Crystal record: PtPdSi (P-43m)

This crystal was modelled from PtPdSi (I-4m2; itself made from Pt2Si by substitution) by rearranging the Pd and Pt atoms into a pattern of space group P-43m.

Method
Structure relaxed by PBE in the program VASP. Relaxed separately: the machine-learned potential PET-OMat-S.

Computing times, on virtual CPUs of a shared server
Method | k-points | One run
PBE (VASP) | 6×6×6 | 1.8 min on 1 CPU
r2SCAN (VASP) | 6×6×6 | 7.3 min on 1 CPU
PET-OMat-S | n/a | under 1 s on 1 CPU
One run is the wall time to compute the 12-atom cell from scratch, at fixed geometry with those k-points, plus any analysis of its bands, orbitals and charges, which differs between methods.

The density of states is a broadened average over interpolated bands, and can be 20% or more from the value at the Fermi level itself.

Structure
The crystal is cubic (P-43m). Its primitive cell in extended XYZ format, in Å:
12
Lattice="4.0557 4.0557 0 4.0557 -4.0557 0 0 0 -5.7356" pbc="T T T"
Si 4.056 4.046 -5.729
Si 6.074 2.028 -2.874
Si 2.037 2.028 -2.874
Si 4.056 0.009 -5.729
Pd 4.056 -2.028 -4.302
Pd 2.028 0 -1.434
Pd 6.084 0 -1.434
Pd 4.056 -2.028 -1.434
Pt 4.056 2.028 -4.302
Pt 4.056 2.028 -1.434
Pt 6.084 0 -4.302
Pt 2.028 0 -4.302

Properties
Method | Formation energy (eV/atom) | Volume per atom (Å³) | Bulk modulus (GPa) | Density of states within 0.4 eV of E_F (states/eV per atom)
PBE | −0.677 | 15.72 | n/a | 0.43
PET-OMat-S | −0.685 | 15.70 | 172 | n/a

It has no band gap in PBE, and the states at the Fermi level are mainly Pt d and Pd d.

Stability
At 0 K, PBE finds no imaginary vibration at the zone centre. In PBE another ordering, of space group F-43m, lies 11 meV/atom lower.